Relaxed structures: SrPbTi2O6

Biaxial strain was applied to SrPbTi2O6 in the (001) plane. Positive strain is tensile. The atoms and the rest of the lattice relaxed, so that the only stress is the imposed one.

SrPbTi2O6 (P4/mmm), unstable to distortion according to a learned potential, relaxed in revTPSS (VASP):
{"group": "P4/mmm", "cell": {"a": 3.939, "c": 7.883}, "sites": [["O", "1c", 0.5, 0.5, 0], ["O", "1d", 0.5, 0.5, 0.5], ["O", "4i", 0, 0.5, 0.2454], ["Pb", "1b", 0, 0, 0.5], ["Sr", "1a", 0, 0, 0], ["Ti", "2h", 0.5, 0.5, 0.2487]]}

SrPbTi2O6 (P4/mmm), -0.75% biaxial strain in the (001) plane, relaxed in r2SCAN (VASP):
{"group": "P4/mmm", "cell": {"a": 3.896, "c": 7.9}, "sites": [["O", "1c", 0.5, 0.5, 0], ["O", "1d", 0.5, 0.5, 0.5], ["O", "4i", 0, 0.5, 0.2451], ["Pb", "1b", 0, 0, 0.5], ["Sr", "1a", 0, 0, 0], ["Ti", "2h", 0.5, 0.5, 0.2482]]}

SrPbTi2O6 (P4/mmm), -0.75% biaxial strain in the (001) plane, relaxed in PBE (Quantum ESPRESSO):
{"group": "P4/mmm", "cell": {"a": 3.918, "c": 7.947}, "sites": [["O", "1c", 0.5, 0.5, 0], ["O", "1d", 0.5, 0.5, 0.5], ["O", "4i", 0, 0.5, 0.2443], ["Pb", "1b", 0, 0, 0.5], ["Sr", "1a", 0, 0, 0], ["Ti", "2h", 0.5, 0.5, 0.2478]]}

SrPbTi2O6 (P4/mmm), -0.75% biaxial strain in the (001) plane, relaxed in revTPSS (VASP):
{"group": "P4/mmm", "cell": {"a": 3.909, "c": 7.922}, "sites": [["O", "1c", 0.5, 0.5, 0], ["O", "1d", 0.5, 0.5, 0.5], ["O", "4i", 0, 0.5, 0.2452], ["Pb", "1b", 0, 0, 0.5], ["Sr", "1a", 0, 0, 0], ["Ti", "2h", 0.5, 0.5, 0.2485]]}

SrPbTi2O6 (P4/mmm), +0.75% biaxial strain in the (001) plane, relaxed in r2SCAN (VASP):
{"group": "P4/mmm", "cell": {"a": 3.955, "c": 7.817}, "sites": [["O", "1c", 0.5, 0.5, 0], ["O", "1d", 0.5, 0.5, 0.5], ["O", "4i", 0, 0.5, 0.2455], ["Pb", "1b", 0, 0, 0.5], ["Sr", "1a", 0, 0, 0], ["Ti", "2h", 0.5, 0.5, 0.2486]]}

SrPbTi2O6 (P4/mmm), +0.75% biaxial strain in the (001) plane, relaxed in revTPSS (VASP):
{"group": "P4/mmm", "cell": {"a": 3.968, "c": 7.845}, "sites": [["O", "1c", 0.5, 0.5, 0], ["O", "1d", 0.5, 0.5, 0.5], ["O", "4i", 0, 0.5, 0.2456], ["Pb", "1b", 0, 0, 0.5], ["Sr", "1a", 0, 0, 0], ["Ti", "2h", 0.5, 0.5, 0.2489]]}

SrPbTi2O6 (P4/mmm), +1.5% biaxial strain in the (001) plane, relaxed in r2SCAN (VASP):
{"group": "P4/mmm", "cell": {"a": 3.984, "c": 7.778}, "sites": [["O", "1c", 0.5, 0.5, 0], ["O", "1d", 0.5, 0.5, 0.5], ["O", "4i", 0, 0.5, 0.2456], ["Pb", "1b", 0, 0, 0.5], ["Sr", "1a", 0, 0, 0], ["Ti", "2h", 0.5, 0.5, 0.2488]]}

SrPbTi2O6 (P4/mmm), +1.5% biaxial strain in the (001) plane, relaxed in revTPSS (VASP):
{"group": "P4/mmm", "cell": {"a": 3.998, "c": 7.809}, "sites": [["O", "1c", 0.5, 0.5, 0], ["O", "1d", 0.5, 0.5, 0.5], ["O", "4i", 0, 0.5, 0.2457], ["Pb", "1b", 0, 0, 0.5], ["Sr", "1a", 0, 0, 0], ["Ti", "2h", 0.5, 0.5, 0.249]]}

SrPbTi2O6 (P4/mmm), +1.5% biaxial strain in the (001) plane, other dimensions held, relaxed in r2SCAN (VASP):
{"group": "P4/mmm", "cell": {"a": 3.984, "c": 7.858}, "sites": [["O", "1c", 0.5, 0.5, 0], ["O", "1d", 0.5, 0.5, 0.5], ["O", "4i", 0, 0.5, 0.2456], ["Pb", "1b", 0, 0, 0.5], ["Sr", "1a", 0, 0, 0], ["Ti", "2h", 0.5, 0.5, 0.2487]]}

SrPbTi2O6 (P4/mmm), +1.5% biaxial strain in the (001) plane, other dimensions held, relaxed in PBE (Quantum ESPRESSO):
{"group": "P4/mmm", "cell": {"a": 4.007, "c": 7.903}, "sites": [["O", "1c", 0.5, 0.5, 0], ["O", "1d", 0.5, 0.5, 0.5], ["O", "4i", 0, 0.5, 0.2448], ["Pb", "1b", 0, 0, 0.5], ["Sr", "1a", 0, 0, 0], ["Ti", "2h", 0.5, 0.5, 0.2483]]}

SrPbTi2O6 (P4/mmm), +1.5% biaxial strain in the (001) plane, other dimensions held, relaxed in revTPSS (VASP):
{"group": "P4/mmm", "cell": {"a": 3.998, "c": 7.883}, "sites": [["O", "1c", 0.5, 0.5, 0], ["O", "1d", 0.5, 0.5, 0.5], ["O", "4i", 0, 0.5, 0.2457], ["Pb", "1b", 0, 0, 0.5], ["Sr", "1a", 0, 0, 0], ["Ti", "2h", 0.5, 0.5, 0.2489]]}
